Relaxed structures: Co3Pt2Ni4

The outermost plane of Ni on both faces of a (100) film of Co3Pt2Ni4 was replaced by Fe, Cu or Ru. The film has 27 atoms in its cell. They relaxed, at the in-plane lattice that an earlier step gave it.

A (100) film of Co3Pt2Ni4, about 11 Å thick (on the ordered crystal's own axes), spin-polarized, relaxed in PBEsol:
27
Lattice="3.5822 0 0 0 7.6475 0 0 0 23.1435" pbc="T T F"
Pt 0 5.107 6.534
Ni 0 0.047 6.597
Co 0 2.553 6.722
Ni 1.791 1.323 7.711
Ni 1.791 3.82 7.742
Co 1.791 6.41 7.678
Pt 0 0.056 9.046
Co 0 2.569 9.009
Ni 0 5.143 9.051
Pt 1.791 3.849 10.309
Ni 1.791 6.412 10.292
Co 1.791 1.333 10.369
Ni 0 0.082 11.568
Ni 0 2.574 11.575
Co 0 5.152 11.572
Co 1.791 1.323 12.775
Pt 1.791 6.455 12.835
Ni 1.791 3.892 12.852
Co 0 0.088 14.135
Pt 0 2.601 14.097
Ni 0 5.161 14.092
Ni 1.791 1.334 15.433
Ni 1.791 6.484 15.401
Co 1.791 3.894 15.465
Co 0 0.103 16.421
Ni 0 2.609 16.547
Pt 0 5.197 16.61

A (100) film of Co3Pt2Ni4, about 11 Å thick (on the ordered crystal's own axes), spin-polarized, relaxed in r2SCAN:
27
Lattice="3.5822 0 0 0 7.6475 0 0 0 23.1435" pbc="T T F"
Pt 0 5.04 6.436
Ni 0 7.643 6.514
Co 0 2.501 6.675
Ni 1.791 1.276 7.648
Co 1.791 6.353 7.601
Ni 1.791 3.801 7.697
Pt 0 0.034 8.989
Co 0 2.562 8.982
Ni 0 5.125 9.007
Pt 1.791 3.84 10.294
Ni 1.791 6.4 10.276
Co 1.791 1.303 10.365
Ni 0 0.078 11.546
Ni 0 2.579 11.597
Co 0 5.152 11.572
Co 1.791 1.354 12.779
Pt 1.791 6.464 12.85
Ni 1.791 3.905 12.868
Ni 0 5.18 14.136
Co 0 0.095 14.162
Pt 0 2.623 14.154
Ni 1.791 6.503 15.447
Ni 1.791 1.38 15.496
Co 1.791 3.952 15.543
Co 0 0.155 16.469
Ni 0 2.661 16.63
Pt 0 5.264 16.708

A (100) film of Co3Pt2Ni4, about 11 Å thick (on the ordered crystal's own axes), with Fe for the outermost Ni, spin-polarized, relaxed in PBEsol:
27
Lattice="3.5822 0 0 0 7.6475 0 0 0 23.0762" pbc="T T F"
Fe 0 0.015 6.523
Pt 0 5.095 6.489
Co 0 2.552 6.685
Ni 1.791 1.307 7.646
Co 1.791 6.408 7.641
Ni 1.791 3.804 7.696
Pt 0 0.053 9
Co 0 2.565 8.989
Ni 0 5.133 9.021
Co 1.791 1.334 10.332
Pt 1.791 3.853 10.264
Ni 1.791 6.418 10.262
Ni 0 0.082 11.544
Ni 0 2.575 11.532
Co 0 5.152 11.538
Co 1.791 1.323 12.744
Ni 1.791 3.887 12.814
Pt 1.791 6.452 12.813
Co 0 0.092 14.087
Pt 0 2.604 14.076
Ni 0 5.172 14.055
Ni 1.791 1.35 15.43
Co 1.791 3.896 15.436
Ni 1.791 6.5 15.38
Co 0 0.105 16.391
Fe 0 2.642 16.553
Pt 0 5.209 16.588

A (100) film of Co3Pt2Ni4, about 11 Å thick (on the ordered crystal's own axes), with Fe for the outermost Ni, spin-polarized, relaxed in r2SCAN:
27
Lattice="3.5822 0 0 0 7.6475 0 0 0 23.0762" pbc="T T F"
Pt 0 5.055 6.405
Fe 0 7.643 6.435
Co 0 2.521 6.614
Ni 1.791 1.267 7.572
Co 1.791 6.357 7.577
Ni 1.791 3.77 7.657
Pt 0 0.013 8.95
Co 0 2.532 8.963
Ni 0 5.102 8.981
Pt 1.791 3.838 10.245
Ni 1.791 6.407 10.246
Co 1.791 1.309 10.324
Ni 0 0.089 11.516
Co 0 5.152 11.538
Ni 0 2.568 11.56
Co 1.791 1.348 12.753
Ni 1.791 3.897 12.83
Pt 1.791 6.466 12.831
Co 0 0.125 14.113
Pt 0 2.644 14.127
Ni 0 5.202 14.095
Ni 1.791 6.535 15.419
Ni 1.791 1.39 15.504
Co 1.791 3.948 15.499
Co 0 0.136 16.462
Fe 0 2.662 16.642
Pt 0 5.249 16.671

A (100) film of Co3Pt2Ni4, about 11 Å thick (on the ordered crystal's own axes), with Cu for the outermost Ni, spin-polarized, relaxed in PBEsol:
27
Lattice="3.5822 0 0 0 7.6475 0 0 0 23.0762" pbc="T T F"
Cu 0 0.045 6.473
Pt 0 5.097 6.509
Co 0 2.578 6.692
Ni 1.791 1.326 7.674
Ni 1.791 3.806 7.71
Co 1.791 6.369 7.708
Pt 0 0.047 9
Co 0 2.552 8.991
Ni 0 5.141 9.018
Co 1.791 1.338 10.33
Pt 1.791 3.85 10.276
Ni 1.791 6.412 10.259
Ni 0 0.085 11.524
Co 0 5.152 11.538
Ni 0 2.571 11.552
Co 1.791 1.318 12.746
Ni 1.791 3.892 12.817
Pt 1.791 6.455 12.8
Co 0 0.105 14.085
Pt 0 2.61 14.076
Ni 0 5.163 14.058
Ni 1.791 1.331 15.402
Co 1.791 3.936 15.369
Ni 1.791 6.498 15.366
Co 0 0.079 16.384
Cu 0 2.612 16.603
Pt 0 5.208 16.567

A (100) film of Co3Pt2Ni4, about 11 Å thick (on the ordered crystal's own axes), with Cu for the outermost Ni, spin-polarized, relaxed in r2SCAN:
27
Lattice="3.5822 0 0 0 7.6475 0 0 0 23.0762" pbc="T T F"
Cu 0 0.012 6.394
Pt 0 5.046 6.406
Co 0 2.52 6.626
Ni 1.791 1.297 7.63
Co 1.791 6.326 7.602
Ni 1.791 3.793 7.672
Pt 0 0.018 8.961
Co 0 2.534 8.953
Ni 0 5.119 8.981
Ni 1.791 6.395 10.249
Co 1.791 1.309 10.318
Pt 1.791 3.836 10.255
Ni 0 0.079 11.506
Co 0 5.152 11.538
Ni 0 2.578 11.571
Co 1.791 1.348 12.759
Ni 1.791 3.909 12.827
Pt 1.791 6.468 12.822
Co 0 0.123 14.123
Pt 0 2.638 14.115
Ni 0 5.185 14.095
Ni 1.791 1.36 15.446
Ni 1.791 6.511 15.404
Co 1.791 3.979 15.474
Co 0 0.137 16.45
Cu 0 2.644 16.683
Pt 0 5.258 16.67

A (100) film of Co3Pt2Ni4, about 11 Å thick (on the ordered crystal's own axes), with Ru for the outermost Ni, spin-polarized, relaxed in PBEsol:
27
Lattice="3.5822 0 0 0 7.6475 0 0 0 23.0762" pbc="T T F"
Ru 0 0.063 6.439
Pt 0 5.068 6.478
Co 0 2.559 6.671
Co 1.791 6.414 7.608
Ni 1.791 1.329 7.68
Ni 1.791 3.814 7.71
Pt 0 0.056 9.011
Co 0 2.578 8.988
Ni 0 5.13 9.019
Co 1.791 1.328 10.334
Pt 1.791 3.85 10.276
Ni 1.791 6.41 10.252
Ni 0 0.085 11.543
Ni 0 2.571 11.533
Co 0 5.152 11.538
Co 1.791 1.329 12.742
Ni 1.791 3.894 12.824
Pt 1.791 6.454 12.8
Co 0 0.078 14.089
Pt 0 2.601 14.065
Ni 0 5.174 14.057
Ni 1.791 1.328 15.396
Ni 1.791 6.491 15.367
Co 1.791 3.89 15.468
Co 0 0.098 16.405
Ru 0 2.594 16.637
Pt 0 5.237 16.598

A (100) film of Co3Pt2Ni4, about 11 Å thick (on the ordered crystal's own axes), with Ru for the outermost Ni, spin-polarized, relaxed in r2SCAN:
27
Lattice="3.5822 0 0 0 7.6475 0 0 0 23.0762" pbc="T T F"
Ru 0 0.037 6.316
Pt 0 5.015 6.388
Co 0 2.532 6.61
Co 1.791 6.373 7.529
Ni 1.791 1.293 7.609
Ni 1.791 3.784 7.667
Pt 0 0.014 8.956
Co 0 2.54 8.963
Ni 0 5.103 8.975
Ni 1.791 6.396 10.233
Co 1.791 1.301 10.32
Pt 1.791 3.832 10.256
Ni 0 0.086 11.513
Co 0 5.152 11.538
Ni 0 2.571 11.563
Co 1.791 1.356 12.756
Ni 1.791 3.909 12.843
Pt 1.791 6.473 12.82
Co 0 0.116 14.113
Pt 0 2.643 14.121
Ni 0 5.201 14.101
Ni 1.791 6.52 15.41
Ni 1.791 1.364 15.467
Co 1.791 3.931 15.547
Co 0 0.124 16.466
Pt 0 5.289 16.688
Ru 0 2.62 16.76
